Relaxed structures: PdNiGeSi

Films of PdNiGeSi with (010) faces were cut to different thicknesses. Each has the bulk's composition, and bare surfaces. Indices refer to the conventional cell of the ordered crystal (Pmn21). The in-plane lattice was held at the bulk's, and all atoms relaxed.

PdNiGeSi (Pmn21), relaxed in PBE (VASP):
{"group": "Pmn2_1", "cell": {"a": 3.359, "b": 5.711, "c": 6.032}, "sites": [["Ge", "2a", 0, 0.443, 0.0713], ["Ni", "2a", 0, 0.2384, 0.6935], ["Pd", "2a", 0, 0.7761, 0.8138], ["Si", "2a", 0, 0.923, 0.4214]]}

The (010) surface of PdNiGeSi (Pmn21), 5.7 Å film, relaxed in PBE (VASP):
8
Lattice="6.0319 0 0 0 3.36 0 0 0 18.0738" pbc="T T F"
Ge 2.744 1.68 6.659
Pd 1.037 0 7.603
Ni 4.806 1.68 7.823
Si 3.477 0 8.666
Si 0.461 1.68 9.408
Ni 1.79 0 10.25
Pd 4.053 1.68 10.471
Ge 5.76 0 11.415

The (010) surface of PdNiGeSi (Pmn21), 11.5 Å film, relaxed in PBE (VASP):
16
Lattice="6.0319 0 0 0 3.36 0 0 0 23.8013" pbc="T T F"
Ge 2.744 1.68 6.586
Pd 1.072 0 7.671
Ni 4.802 1.68 7.827
Si 3.439 0 8.591
Si 0.507 1.68 9.405
Ni 1.848 0 10.431
Pd 4.089 1.68 10.389
Ge 5.627 0 11.474
Ge 2.611 1.68 12.327
Pd 1.073 0 13.412
Ni 4.864 1.68 13.37
Si 3.523 0 14.396
Si 0.423 1.68 15.21
Ni 1.786 0 15.975
Pd 4.088 1.68 16.13
Ge 5.76 0 17.216

The (010) surface of PdNiGeSi (Pmn21), 17.2 Å film, relaxed in PBE (VASP):
24
Lattice="6.0319 0 0 0 3.36 0 0 0 29.5288" pbc="T T F"
Ge 2.79 1.68 6.606
Pd 1.128 0 7.693
Ni 4.835 1.68 7.842
Si 3.484 0 8.61
Si 0.506 1.68 9.42
Ni 1.846 0 10.432
Pd 4.102 1.68 10.416
Ge 5.623 0 11.521
Ge 2.544 1.68 12.272
Ni 4.825 1.68 13.397
Pd 1.064 0 13.493
Si 3.444 0 14.321
Si 0.428 1.68 15.208
Pd 4.08 1.68 16.036
Ni 1.809 0 16.132
Ge 5.56 0 17.257
Ge 2.607 1.68 18.008
Pd 1.086 0 19.113
Ni 4.862 1.68 19.097
Si 3.522 0 20.109
Si 0.468 1.68 20.919
Ni 1.819 0 21.687
Pd 4.144 1.68 21.836
Ge 5.806 0 22.923
